Relaxed structures: GaP

Shear strain was applied to GaP between [11-20] and [1-100]. The strain is the decrease of the right angle between them, in hundredths of a radian. Only the atoms relaxed in the strained cells.

GaP (R-3m), +1.5% shear strain between [11-20] and [1-100], relaxed in PBEsol (VASP):
{"group": "P-1", "cell": {"a": 3.803, "b": 3.828, "c": 6.724, "alpha": 73.61, "beta": 73.65, "gamma": 60.65}, "sites": [["Ga", "2i", 0.436, 0.4364, 0.6926], ["P", "2i", 0.0579, 0.0561, 0.8266]]}

GaP (R-3m), +1.5% shear strain between [11-20] and [1-100], relaxed in LDA (CP2K):
{"group": "P-1", "cell": {"a": 3.781, "b": 3.806, "c": 6.67, "alpha": 73.57, "beta": 73.61, "gamma": 60.65}, "sites": [["Ga", "2i", 0.436, 0.4365, 0.6924], ["P", "2i", 0.0581, 0.0563, 0.826]]}

GaP (R-3m), +3% shear strain between [11-20] and [1-100], relaxed in PBEsol (VASP):
{"group": "P-1", "cell": {"a": 3.778, "b": 3.828, "c": 6.719, "alpha": 73.74, "beta": 73.82, "gamma": 61.29}, "sites": [["Ga", "2i", 0.4359, 0.4366, 0.6926], ["P", "2i", 0.0576, 0.054, 0.8267]]}

GaP (R-3m), +3% shear strain between [11-20] and [1-100], relaxed in LDA (CP2K):
{"group": "P-1", "cell": {"a": 3.756, "b": 3.806, "c": 6.665, "alpha": 73.71, "beta": 73.78, "gamma": 61.29}, "sites": [["Ga", "2i", 0.4359, 0.437, 0.6924], ["P", "2i", 0.0578, 0.0545, 0.826]]}

GaP (R-3m), +4.5% shear strain between [11-20] and [1-100], relaxed in PBEsol (VASP):
{"group": "P-1", "cell": {"a": 3.753, "b": 3.829, "c": 6.714, "alpha": 73.88, "beta": 73.99, "gamma": 61.95}, "sites": [["Ga", "2i", 0.4363, 0.4367, 0.6925], ["P", "2i", 0.0577, 0.052, 0.8267]]}

GaP (R-3m), +4.5% shear strain between [11-20] and [1-100], relaxed in LDA (CP2K):
{"group": "P-1", "cell": {"a": 3.732, "b": 3.806, "c": 6.66, "alpha": 73.84, "beta": 73.96, "gamma": 61.95}, "sites": [["Ga", "2i", 0.4357, 0.4372, 0.6924], ["P", "2i", 0.0574, 0.0525, 0.826]]}
